Computed properties of SrSbAsO6 (P-31m)

SrSbAsO6 was derived from SrSbAsO6 (P312) by rearranging the As and Sb atoms into a pattern of space group P-31m.

r2SCAN: meta-GGA DFT (VASP), gave the structure
HSE06: hybrid DFT (VASP), at the r2SCAN geometry
PBEsol: plane-wave DFT (VASP), relaxed for itself

Computing times, on virtual CPUs of a shared Intel Xeon server
Method | k-points | One run
r2SCAN (VASP) | 5×5×2 | 5 min on 1 CPU
PBEsol (VASP) | 5×5×2 | 2.8 min on 1 CPU
TASK (VASP) | 5×5×2 | 5.4 min on 1 CPU
HSE06 (VASP) | 3×3×1 | 3.1 min on 8 CPUs
HSEsol (VASP) | 3×3×1 | 2.8 min on 8 CPUs
HSE06+BSE (VASP) | 5×5×2 | 21 min on 16 CPUs
One run is the wall time to compute the 18-atom cell from scratch, at fixed geometry with those k-points, plus any analysis of its bands, orbitals and charges, which differs between methods. The time of a method with +BSE in its name includes its semilocal bands and screening, but not the run whose gap it borrows.

Spin-orbit coupling is left out of the properties listed below, though the crystal holds Sb. Optical values are for the mean permittivity over polarisations, from direct transitions, broadened by 0.1 eV or more, and lack excitons, local fields and phonons. They have a k-mesh of their own (8×8×4), which can leave them a few per cent off. For HSE06 they come from the transitions of r2SCAN, all moved by the difference between the direct gaps, which can jump by a few tenths of an eV where that gap changes its k-point or its bands. The onset of absorption is not the band gap. In tests on known crystals, it was typically 23% too low in PBEsol and 8% too low in r2SCAN, but 9% too high with the hybrid HSE06.

Property | Method and value
Band gap (eV) | r2SCAN gives 3.50, HSE06 gives 4.68, PBEsol gives 2.82
Formation energy (eV/atom) | r2SCAN gives −2.022, PBEsol gives −1.918
Volume per atom (Å³) | r2SCAN gives 13.56, PBEsol gives 13.59
Onset of strong absorption (10 per μm), in eV | r2SCAN gives 4.41, HSE06 gives 5.51, PBEsol gives 3.77

In r2SCAN the gap is indirect; the valence edge is mainly O p; the conduction edge is mainly O p and As s. Excitons were added by the Bethe-Salpeter equation (HSE06+BSE, in VASP), on PBEsol bands moved rigidly to the gap of HSE06. A supercell's folded zone can make an indirect gap and its exciton count as direct. In tests, such excitons' binding energies lay up to 35% above those of published calculations. The ions are held still. In a polar crystal their screening weakens the real binding, at times severalfold if it is well under 1 eV. The equation's k-mesh and limited bands can put its refractive index 5% off, or 10% near the absorption edge. HSE06's gap is often 1 to 3 eV too narrow in a wide-gap crystal, and about 1 eV in a thin film, which puts the excitons too low by as much, and an index up to 15% too high. In HSE06+BSE, the lowest direct exciton's binding energy is 0.80 eV and the mean refractive index at 589 nm is 1.95. The binding energy counts from the smallest direct gap, and that exciton is dark or weak.

At 0 K, PBEsol finds no imaginary vibration at the zone centre. In r2SCAN another ordering, of space group P-31c, lies 31 meV/atom lower.

The crystal is trigonal (P-31m). Its primitive cell in extended XYZ format, in Å:
18
Lattice="4.4006 0 -2.5407 -4.4006 0 -2.5407 0 10.9148 0" pbc="T T T"
O 1.677 1.693 -1.07
O 1.575 7.056 -1.012
O -1.765 1.693 -1.07
O -1.664 7.056 -1.012
O -0.044 1.693 -3.171
O -0.044 7.056 -3.288
O -2.724 3.765 -1.624
O -2.825 9.316 -1.682
O 2.635 3.765 -1.624
O 2.737 9.316 -1.682
O -0.044 3.765 -2.064
O -0.044 9.316 -1.947
As 1.423 2.729 -2.617
As -1.511 2.729 -2.617
Sb 1.423 8.186 -2.617
Sb -1.511 8.186 -2.617
Sr -0.044 0.085 -0.077
Sr -0.044 5.373 -0.077